Relaxed structures: V3S4

The amount of Cl in V3S4 was varied, by putting it in place of one S atom (4-fold site) in cells of 28 and 14 atoms. In each cell the atoms and the lattice relaxed.

V3S4 (P63/m), relaxed in r2SCAN+rVV10:
{"group": "P6_3/m", "cell": {"a": 9.044, "c": 3.225}, "sites": [["S", "2c", "1/3", "2/3", 0.25], ["S", "6h", 0.0526, 0.3451, 0.75], ["V", "6h", 0.1151, 0.6269, 0.75]]}

V3S4 (P63/m), relaxed in HSEsol:
{"group": "P6_3/m", "cell": {"a": 8.963, "c": 3.147}, "sites": [["S", "2c", "1/3", "2/3", 0.25], ["S", "6h", 0.0569, 0.3456, 0.75], ["V", "6h", 0.1099, 0.6226, 0.75]]}

Cl substituting for S (4-fold site) in V3S4 (P63/m), 6.25% Cl, relaxed in r2SCAN:
28
Lattice="0 0 6.4447 9.0901 -0.0636 0 -4.5999 7.9768 0" pbc="T T T"
S 6.267 0.387 0.806
V 4.014 0.8 0.806
Cl 1.678 2.316 0.806
V 6.327 2.937 0.806
V 3.312 4.064 0.806
S 5.58 5.129 0.806
S -0.014 5.27 0.806
S 4.506 2.601 2.392
S -1.128 2.792 2.437
V -1.864 4.985 2.408
S 2.697 5.603 2.42
V 0.603 7.062 2.378
S -1.672 7.522 2.41
V 1.158 3.889 2.547
S 6.19 0.39 4.028
V 3.935 0.867 4.028
S 1.801 2.27 4.028
V 6.31 2.93 4.028
V 3.301 4.048 4.028
S 5.589 5.132 4.028
S -0.029 5.339 4.028
V 1.158 3.889 5.509
S -1.128 2.792 5.619
V -1.864 4.985 5.647
S 2.697 5.603 5.635
S -1.672 7.522 5.646
S 4.506 2.601 5.664
V 0.603 7.062 5.678

Cl substituting for S (4-fold site) in V3S4 (P63/m), 6.25% Cl, relaxed in PBEsol:
28
Lattice="0 0 6.3708 8.9627 -0.0456 0 -4.5207 7.8266 0" pbc="T T T"
S 6.163 0.391 0.796
V 3.934 0.843 0.796
Cl 1.665 2.271 0.796
V 6.22 2.858 0.796
V 3.314 3.982 0.796
S 5.504 5.05 0.796
S -0.001 5.166 0.796
S 4.451 2.568 2.368
S -1.099 2.727 2.408
V -1.805 4.925 2.381
S 2.672 5.519 2.393
V 0.621 6.889 2.366
S -1.639 7.384 2.382
V 1.11 3.834 2.499
S 6.11 0.397 3.982
V 3.865 0.898 3.982
S 1.785 2.239 3.982
V 6.204 2.859 3.982
V 3.314 3.982 3.982
S 5.514 5.063 3.982
S -0.026 5.241 3.982
V 1.11 3.834 5.464
S 4.451 2.568 5.595
S -1.099 2.727 5.555
V -1.805 4.925 5.582
S 2.672 5.519 5.571
V 0.621 6.889 5.598
S -1.639 7.384 5.582

Cl substituting for S (4-fold site) in V3S4 (P63/m), 6.25% Cl, relaxed in r2SCAN+rVV10:
28
Lattice="0 0 6.4227 9.0473 -0.0574 0 -4.5732 7.9291 0" pbc="T T T"
S 6.245 0.39 0.803
V 3.988 0.805 0.803
Cl 1.673 2.285 0.803
V 6.3 2.923 0.803
V 3.298 4.043 0.803
S 5.55 5.115 0.803
S -0.01 5.239 0.803
S 4.487 2.591 2.385
S -1.11 2.762 2.428
V -1.851 4.957 2.402
S 2.692 5.586 2.413
V 0.603 7.02 2.373
S -1.674 7.479 2.402
V 1.155 3.867 2.531
S 6.174 0.393 4.014
V 3.916 0.866 4.014
S 1.789 2.247 4.014
V 6.284 2.918 4.014
V 3.292 4.026 4.014
S 5.558 5.12 4.014
S -0.026 5.309 4.014
V 1.155 3.867 5.497
S 4.487 2.591 5.643
S -1.11 2.762 5.6
V -1.851 4.957 5.627
S 2.692 5.586 5.616
S -1.674 7.479 5.626
V 0.603 7.02 5.655

Cl substituting for S (4-fold site) in V3S4 (P63/m), 6.25% Cl, relaxed in HSE06:
28
Lattice="0 0 6.3402 9.0938 -0.0654 0 -4.6037 7.9444 0" pbc="T T T"
S 6.266 0.398 0.793
V 4.02 0.777 0.793
Cl 1.682 2.284 0.793
V 6.368 2.963 0.793
V 3.257 4.047 0.793
S 5.55 5.109 0.793
S -0.023 5.255 0.793
S 4.517 2.59 2.356
S -1.097 2.777 2.4
V -1.896 4.928 2.368
S 2.681 5.592 2.384
V 0.576 7.066 2.359
S -1.686 7.474 2.371
V 1.202 3.864 2.508
S 6.219 0.41 3.963
V 3.97 0.822 3.963
S 1.825 2.238 3.963
V 6.344 2.963 3.963
V 3.264 4.025 3.963
S 5.562 5.12 3.963
S -0.036 5.315 3.963
V 1.202 3.864 5.417
S -1.097 2.777 5.525
S 2.681 5.592 5.541
S 4.517 2.59 5.57
V -1.896 4.928 5.557
V 0.576 7.066 5.566
S -1.686 7.474 5.554

Cl substituting for S (4-fold site) in V3S4 (P63/m), 6.25% Cl, relaxed in HSEsol:
28
Lattice="0 0 6.2827 8.9863 -0.0545 0 -4.5404 7.8381 0" pbc="T T T"
S 6.19 0.403 0.785
V 3.959 0.787 0.785
Cl 1.68 2.246 0.785
V 6.291 2.917 0.785
V 3.237 3.999 0.785
S 5.487 5.054 0.785
S -0.016 5.186 0.785
S 4.469 2.564 2.336
V 0.58 6.966 2.343
S -1.07 2.732 2.377
V -1.86 4.873 2.353
S 2.653 5.536 2.363
S -1.67 7.373 2.351
V 1.183 3.815 2.475
S 6.151 0.418 3.927
V 3.913 0.828 3.927
S 1.806 2.205 3.927
V 6.271 2.92 3.927
V 3.242 3.98 3.927
S 5.492 5.065 3.927
S -0.03 5.245 3.927
V 1.183 3.815 5.379
S 4.469 2.564 5.517
S -1.07 2.732 5.477
V -1.86 4.873 5.5
S 2.653 5.536 5.491
V 0.58 6.966 5.51
S -1.67 7.373 5.503

Cl substituting for S (4-fold site) in V3S4 (P63/m), 12.5% Cl, relaxed in r2SCAN:
14
Lattice="0 0 3.2043 9.1195 -0.1249 0 -4.6675 8.0688 0" pbc="T T T"
S 6.294 0.359 0.801
V 4.046 0.764 0.801
Cl 1.672 2.277 0.801
V 6.328 2.93 0.801
V 3.245 4.071 0.801
S 5.546 5.11 0.801
S -0.054 5.364 0.801
S 4.486 2.568 2.403
S -1.148 2.848 2.403
V 1.133 3.952 2.403
V -1.929 5.027 2.403
S 2.682 5.634 2.403
V 0.575 7.126 2.403
S -1.712 7.575 2.403

Cl substituting for S (4-fold site) in V3S4 (P63/m), 12.5% Cl, relaxed in PBEsol:
14
Lattice="0 0 3.1769 8.9739 -0.0904 0 -4.5649 7.8844 0" pbc="T T T"
S 6.175 0.375 0.794
V 3.952 0.819 0.794
Cl 1.666 2.232 0.794
V 6.207 2.846 0.794
V 3.266 3.987 0.794
S 5.475 5.032 0.794
S -0.036 5.24 0.794
S 4.428 2.546 2.383
S -1.119 2.765 2.383
V 1.088 3.884 2.383
V -1.853 4.953 2.383
S 2.662 5.541 2.383
V 0.61 6.922 2.383
S -1.658 7.416 2.383

Cl substituting for S (4-fold site) in V3S4 (P63/m), 12.5% Cl, relaxed in r2SCAN+rVV10:
14
Lattice="0 0 3.1969 9.0692 -0.1072 0 -4.6269 8.0048 0" pbc="T T T"
S 6.264 0.369 0.799
V 4.013 0.777 0.799
Cl 1.673 2.245 0.799
V 6.301 2.919 0.799
V 3.242 4.047 0.799
S 5.52 5.101 0.799
S -0.045 5.325 0.799
S 4.47 2.566 2.398
S -1.125 2.809 2.398
V 1.135 3.922 2.398
V -1.905 4.992 2.398
S 2.679 5.612 2.398
V 0.581 7.075 2.398
S -1.706 7.525 2.398

Cl substituting for S (4-fold site) in V3S4 (P63/m), 12.5% Cl, relaxed in HSE06:
14
Lattice="0 0 3.158 9.0921 -0.1003 0 -4.632 8.0419 0" pbc="T T T"
S 6.287 0.395 0.79
V 4.044 0.744 0.79
Cl 1.678 2.27 0.79
V 6.338 2.993 0.79
V 3.229 4.055 0.79
S 5.522 5.13 0.79
S -0.039 5.354 0.79
S 4.484 2.585 2.369
S -1.117 2.835 2.369
V 1.16 3.942 2.369
V -1.929 4.975 2.369
S 2.674 5.62 2.369
V 0.582 7.155 2.369
S -1.691 7.539 2.369

Cl substituting for S (4-fold site) in V3S4 (P63/m), 12.5% Cl, relaxed in HSEsol:
14
Lattice="0 0 3.1291 8.9932 -0.0751 0 -4.5608 7.9174 0" pbc="T T T"
S 6.213 0.411 0.782
V 3.982 0.764 0.782
Cl 1.688 2.227 0.782
V 6.279 2.954 0.782
V 3.216 4.009 0.782
S 5.469 5.081 0.782
S -0.029 5.275 0.782
S 4.45 2.567 2.347
S -1.082 2.777 2.347
V 1.156 3.881 2.347
V -1.89 4.908 2.347
S 2.651 5.564 2.347
V 0.591 7.047 2.347
S -1.667 7.429 2.347
